Relaxed structures: Ta3WCo8

In Ta3WCo8, the spins of the Co atoms were started parallel, alternating in sign from one plane of Co to the next, or absent. Indices refer to the conventional cell of the ordered crystal (R3m). On the cubic axes of the simpler crystal in which Ta and W aren't told apart, (11-20) is of the type {110}. The atoms, the lattice and the sizes of the moments relaxed in each state.

Ta3WCo8 (R3m), spins ferromagnetic, relaxed in r2SCAN (VASP) (doubtful):
{"group": "R3m", "cell": {"a": 4.76, "c": 23.34}, "sites": [["Co", "3a", 0, 0, 0.3125], ["Co", "3a", 0, 0, 0.8123], ["Co", "9b", 0.0006, 0.5003, 0.5628], ["Co", "9b", 0.167, 0.334, 0.3956], ["Ta", "3a", 0, 0, 0.1243], ["Ta", "3a", 0, 0, 0.5025], ["Ta", "3a", 0, 0, 0.9978], ["W", "3a", 0, 0, 0.6256]]}

Ta3WCo8 (R3m), no spin, relaxed in PBEsol (GPAW):
{"group": "R3m", "cell": {"a": 4.687, "c": 22.965}, "sites": [["Co", "3a", 0, 0, 0.1879], ["Co", "3a", 0, 0, 0.688], ["Co", "9b", 0.0014, 0.5007, 0.4379], ["Co", "9b", 0.1674, 0.3348, 0.2711], ["Ta", "3a", 0, 0, 0.0038], ["Ta", "3a", 0, 0, 0.4955], ["Ta", "3a", 0, 0, 0.8766], ["W", "3a", 0, 0, 0.3711]]}

Ta3WCo8 (R3m), no spin, relaxed in r2SCAN (VASP):
{"group": "R3m", "cell": {"a": 4.697, "c": 23.016}, "sites": [["Co", "3a", 0, 0, 0.3117], ["Co", "3a", 0, 0, 0.8119], ["Co", "9b", 0.0027, 0.5014, 0.0624], ["Co", "9b", 0.1681, 0.3361, 0.895], ["Ta", "3a", 0, 0, 0.123], ["Ta", "3a", 0, 0, 0.5055], ["Ta", "3a", 0, 0, 0.995], ["W", "3a", 0, 0, 0.6307]]}
